Relaxed structures: SiGe7

Hydrostatic pressure was applied to SiGe7. The atoms and the lattice relaxed at each pressure.

SiGe7 (P-4m2), at 1.5 GPa, relaxed in r2SCAN (VASP):
{"group": "P-4m2", "cell": {"a": 3.966, "c": 11.192}, "sites": [["Ge", "1c", 0.5, 0.5, 0.5], ["Ge", "2e", 0, 0, 0.2476], ["Ge", "2g", 0, 0.5, 0.3738], ["Ge", "2g", 0, 0.5, 0.8792], ["Si", "1b", 0.5, 0.5, 0]]}

SiGe7 (P-4m2), at 1.5 GPa, relaxed in PBEsol (GPAW):
{"group": "P-4m2", "cell": {"a": 3.974, "c": 11.208}, "sites": [["Ge", "1c", 0.5, 0.5, 0.5], ["Ge", "2e", 0, 0, 0.2476], ["Ge", "2g", 0, 0.5, 0.3738], ["Ge", "2g", 0, 0.5, 0.8791], ["Si", "1b", 0.5, 0.5, 0]]}

SiGe7 (P-4m2), at 1.5 GPa, relaxed in rSCAN (GPAW):
{"group": "P-4m2", "cell": {"a": 3.968, "c": 11.202}, "sites": [["Ge", "1c", 0.5, 0.5, 0.5], ["Ge", "2e", 0, 0, 0.2478], ["Ge", "2g", 0, 0.5, 0.3738], ["Ge", "2g", 0, 0.5, 0.8789], ["Si", "1b", 0.5, 0.5, 0]]}

SiGe7 (P-4m2), at 3 GPa, relaxed in r2SCAN (VASP):
{"group": "P-4m2", "cell": {"a": 3.943, "c": 11.126}, "sites": [["Ge", "1c", 0.5, 0.5, 0.5], ["Ge", "2e", 0, 0, 0.2476], ["Ge", "2g", 0, 0.5, 0.3738], ["Ge", "2g", 0, 0.5, 0.8792], ["Si", "1b", 0.5, 0.5, 0]]}

SiGe7 (P-4m2), at 3 GPa, relaxed in PBEsol (GPAW):
{"group": "P-4m2", "cell": {"a": 3.95, "c": 11.139}, "sites": [["Ge", "1c", 0.5, 0.5, 0.5], ["Ge", "2e", 0, 0, 0.2476], ["Ge", "2g", 0, 0.5, 0.3738], ["Ge", "2g", 0, 0.5, 0.8791], ["Si", "1b", 0.5, 0.5, 0]]}

SiGe7 (P-4m2), at 3 GPa, relaxed in rSCAN (GPAW):
{"group": "P-4m2", "cell": {"a": 3.945, "c": 11.138}, "sites": [["Ge", "1c", 0.5, 0.5, 0.5], ["Ge", "2e", 0, 0, 0.2478], ["Ge", "2g", 0, 0.5, 0.3738], ["Ge", "2g", 0, 0.5, 0.8789], ["Si", "1b", 0.5, 0.5, 0]]}

SiGe7 (P-4m2), at 4.5 GPa, relaxed in r2SCAN (VASP):
{"group": "P-4m2", "cell": {"a": 3.921, "c": 11.066}, "sites": [["Ge", "1c", 0.5, 0.5, 0.5], ["Ge", "2e", 0, 0, 0.2476], ["Ge", "2g", 0, 0.5, 0.3738], ["Ge", "2g", 0, 0.5, 0.8792], ["Si", "1b", 0.5, 0.5, 0]]}

SiGe7 (P-4m2), at 4.5 GPa, relaxed in PBEsol (GPAW):
{"group": "P-4m2", "cell": {"a": 3.929, "c": 11.077}, "sites": [["Ge", "1c", 0.5, 0.5, 0.5], ["Ge", "2e", 0, 0, 0.2476], ["Ge", "2g", 0, 0.5, 0.3738], ["Ge", "2g", 0, 0.5, 0.8791], ["Si", "1b", 0.5, 0.5, 0]]}

SiGe7 (P-4m2), at 6 GPa, relaxed in r2SCAN (VASP):
{"group": "P-4m2", "cell": {"a": 3.902, "c": 11.01}, "sites": [["Ge", "1c", 0.5, 0.5, 0.5], ["Ge", "2e", 0, 0, 0.2476], ["Ge", "2g", 0, 0.5, 0.3738], ["Ge", "2g", 0, 0.5, 0.8792], ["Si", "1b", 0.5, 0.5, 0]]}

SiGe7 (P-4m2), at 6 GPa, relaxed in PBEsol (GPAW):
{"group": "P-4m2", "cell": {"a": 3.908, "c": 11.019}, "sites": [["Ge", "1c", 0.5, 0.5, 0.5], ["Ge", "2e", 0, 0, 0.2476], ["Ge", "2g", 0, 0.5, 0.3738], ["Ge", "2g", 0, 0.5, 0.8792], ["Si", "1b", 0.5, 0.5, 0]]}

SiGe7 (P-4m2), at 6 GPa, relaxed in rSCAN (GPAW):
{"group": "P-4m2", "cell": {"a": 3.905, "c": 11.022}, "sites": [["Ge", "1c", 0.5, 0.5, 0.5], ["Ge", "2e", 0, 0, 0.2478], ["Ge", "2g", 0, 0.5, 0.3739], ["Ge", "2g", 0, 0.5, 0.8789], ["Si", "1b", 0.5, 0.5, 0]]}
